Relaxed structures: Mg3Nb6O11

In Mg3Nb6O11, one O atom in 22 (next to 1 Mg and 3 Nb) was replaced by B, Si or Br. All runs used one cell of 40 atoms, in which the atoms and the lattice relaxed.

B substituting for O (next to 1 Mg and 3 Nb) in Mg3Nb6O11 (P-3m1), 1 in 22, relaxed in r2SCAN:
{"group": "P3m1", "cell": {"a": 6.066, "c": 15.029}, "sites": [["B", "1b", "1/3", "2/3", 0.4041], ["Mg", "1a", 0, 0, 0.4986], ["Mg", "1a", 0, 0, 0.9996], ["Mg", "1b", "1/3", "2/3", 0.0373], ["Mg", "1b", "1/3", "2/3", 0.5531], ["Mg", "1c", "2/3", "1/3", 0.4594], ["Mg", "1c", "2/3", "1/3", 0.9606], ["Nb", "3d", 0.1542, 0.3083, 0.8273], ["Nb", "3d", 0.1634, 0.3267, 0.3263], ["Nb", "3d", 0.3088, 0.1544, 0.6756], ["Nb", "3d", 0.3099, 0.1549, 0.1718], ["O", "1b", "1/3", "2/3", 0.9061], ["O", "1c", "2/3", "1/3", 0.0934], ["O", "1c", "2/3", "1/3", 0.5939], ["O", "3d", 0.0019, 0.501, 0.7511], ["O", "3d", 0.1532, 0.3064, 0.5902], ["O", "3d", 0.156, 0.312, 0.0853], ["O", "3d", 0.3062, 0.1531, 0.4095], ["O", "3d", 0.3118, 0.1559, 0.9137], ["O", "3d", 0.5041, 0.0083, 0.2472]]}

B substituting for O (next to 1 Mg and 3 Nb) in Mg3Nb6O11 (P-3m1), 1 in 22, relaxed in PBEsol:
{"group": "P3m1", "cell": {"a": 6.035, "c": 15.022}, "sites": [["B", "1b", "1/3", "2/3", 0.4055], ["Mg", "1a", 0, 0, 0.4986], ["Mg", "1a", 0, 0, 0.9993], ["Mg", "1b", "1/3", "2/3", 0.037], ["Mg", "1b", "1/3", "2/3", 0.5542], ["Mg", "1c", "2/3", "1/3", 0.4593], ["Mg", "1c", "2/3", "1/3", 0.9601], ["Nb", "3d", 0.1547, 0.3095, 0.827], ["Nb", "3d", 0.1639, 0.3279, 0.3256], ["Nb", "3d", 0.3104, 0.1552, 0.6759], ["Nb", "3d", 0.3115, 0.1558, 0.1719], ["O", "1b", "1/3", "2/3", 0.9062], ["O", "1c", "2/3", "1/3", 0.0938], ["O", "1c", "2/3", "1/3", 0.5937], ["O", "3d", 0.0025, 0.5013, 0.7511], ["O", "3d", 0.1526, 0.3052, 0.5906], ["O", "3d", 0.1559, 0.3118, 0.0862], ["O", "3d", 0.3063, 0.1532, 0.4082], ["O", "3d", 0.3114, 0.1557, 0.9133], ["O", "3d", 0.5039, 0.0078, 0.2476]]}

Si substituting for O (next to 1 Mg and 3 Nb) in Mg3Nb6O11 (P-3m1), 1 in 22, relaxed in r2SCAN:
{"group": "P3m1", "cell": {"a": 6.089, "c": 15.207}, "sites": [["Mg", "1a", 0, 0, 0.4955], ["Mg", "1a", 0, 0, 0.9981], ["Mg", "1b", "1/3", "2/3", 0.0355], ["Mg", "1b", "1/3", "2/3", 0.5912], ["Mg", "1c", "2/3", "1/3", 0.4587], ["Mg", "1c", "2/3", "1/3", 0.96], ["Nb", "3d", 0.1536, 0.3072, 0.8283], ["Nb", "3d", 0.1596, 0.3193, 0.3187], ["Nb", "3d", 0.3082, 0.1541, 0.6787], ["Nb", "3d", 0.31, 0.155, 0.1677], ["O", "1b", "1/3", "2/3", 0.9054], ["O", "1c", "2/3", "1/3", 0.091], ["O", "1c", "2/3", "1/3", 0.5965], ["O", "3d", 0.0102, 0.5051, 0.7503], ["O", "3d", 0.1485, 0.297, 0.5946], ["O", "3d", 0.1556, 0.3111, 0.0823], ["O", "3d", 0.3079, 0.1539, 0.4041], ["O", "3d", 0.3125, 0.1562, 0.9134], ["O", "3d", 0.5012, 0.0024, 0.2413], ["Si", "1b", "1/3", "2/3", 0.4299]]}

Si substituting for O (next to 1 Mg and 3 Nb) in Mg3Nb6O11 (P-3m1), 1 in 22, relaxed in PBEsol:
{"group": "P3m1", "cell": {"a": 6.058, "c": 15.154}, "sites": [["Mg", "1a", 0, 0, 0.4958], ["Mg", "1a", 0, 0, 0.9977], ["Mg", "1b", "1/3", "2/3", 0.035], ["Mg", "1b", "1/3", "2/3", 0.5972], ["Mg", "1c", "2/3", "1/3", 0.4591], ["Mg", "1c", "2/3", "1/3", 0.9594], ["Nb", "3d", 0.154, 0.308, 0.8273], ["Nb", "3d", 0.1606, 0.3212, 0.319], ["Nb", "3d", 0.3098, 0.1549, 0.6781], ["Nb", "3d", 0.3115, 0.1558, 0.1683], ["O", "1b", "1/3", "2/3", 0.9047], ["O", "1c", "2/3", "1/3", 0.0916], ["O", "1c", "2/3", "1/3", 0.5958], ["O", "3d", 0.0129, 0.5065, 0.7488], ["O", "3d", 0.1479, 0.2958, 0.5934], ["O", "3d", 0.1556, 0.3112, 0.0833], ["O", "3d", 0.3085, 0.1542, 0.4036], ["O", "3d", 0.3121, 0.156, 0.9128], ["O", "3d", 0.5012, 0.0023, 0.2423], ["Si", "1b", "1/3", "2/3", 0.4327]]}

Br substituting for O (next to 1 Mg and 3 Nb) in Mg3Nb6O11 (P-3m1), 1 in 22, spin-polarized, relaxed in r2SCAN:
{"group": "P3m1", "cell": {"a": 6.101, "c": 15.087}, "sites": [["Br", "1b", "1/3", "2/3", 0.4413], ["Mg", "1a", 0, 0, 0.4971], ["Mg", "1a", 0, 0, 0.9971], ["Mg", "1b", "1/3", "2/3", 0.0348], ["Mg", "1b", "1/3", "2/3", 0.625], ["Mg", "1c", "2/3", "1/3", 0.46], ["Mg", "1c", "2/3", "1/3", 0.9598], ["Nb", "3d", 0.1504, 0.3008, 0.3181], ["Nb", "3d", 0.1528, 0.3056, 0.8261], ["Nb", "3d", 0.3052, 0.1526, 0.6756], ["Nb", "3d", 0.3085, 0.1542, 0.1678], ["O", "1b", "1/3", "2/3", 0.903], ["O", "1c", "2/3", "1/3", 0.0909], ["O", "1c", "2/3", "1/3", 0.5948], ["O", "3d", 0.001, 0.5005, 0.244], ["O", "3d", 0.0201, 0.51, 0.7437], ["O", "3d", 0.152, 0.304, 0.5907], ["O", "3d", 0.1555, 0.311, 0.0818], ["O", "3d", 0.308, 0.154, 0.4056], ["O", "3d", 0.313, 0.1565, 0.912]]}

Br substituting for O (next to 1 Mg and 3 Nb) in Mg3Nb6O11 (P-3m1), 1 in 22, spin-polarized, relaxed in PBEsol:
{"group": "P3m1", "cell": {"a": 6.066, "c": 15.075}, "sites": [["Br", "1b", "1/3", "2/3", 0.4423], ["Mg", "1a", 0, 0, 0.4969], ["Mg", "1a", 0, 0, 0.997], ["Mg", "1b", "1/3", "2/3", 0.0345], ["Mg", "1b", "1/3", "2/3", 0.6281], ["Mg", "1c", "2/3", "1/3", 0.46], ["Mg", "1c", "2/3", "1/3", 0.9595], ["Nb", "3d", 0.1518, 0.3035, 0.3182], ["Nb", "3d", 0.1533, 0.3066, 0.8257], ["Nb", "3d", 0.3067, 0.1533, 0.6753], ["Nb", "3d", 0.31, 0.155, 0.1681], ["O", "1b", "1/3", "2/3", 0.9028], ["O", "1c", "2/3", "1/3", 0.0908], ["O", "1c", "2/3", "1/3", 0.5946], ["O", "3d", 0.0006, 0.5003, 0.2441], ["O", "3d", 0.0206, 0.5103, 0.7437], ["O", "3d", 0.152, 0.3039, 0.5905], ["O", "3d", 0.1555, 0.311, 0.0827], ["O", "3d", 0.3084, 0.1542, 0.4047], ["O", "3d", 0.3124, 0.1562, 0.9114]]}
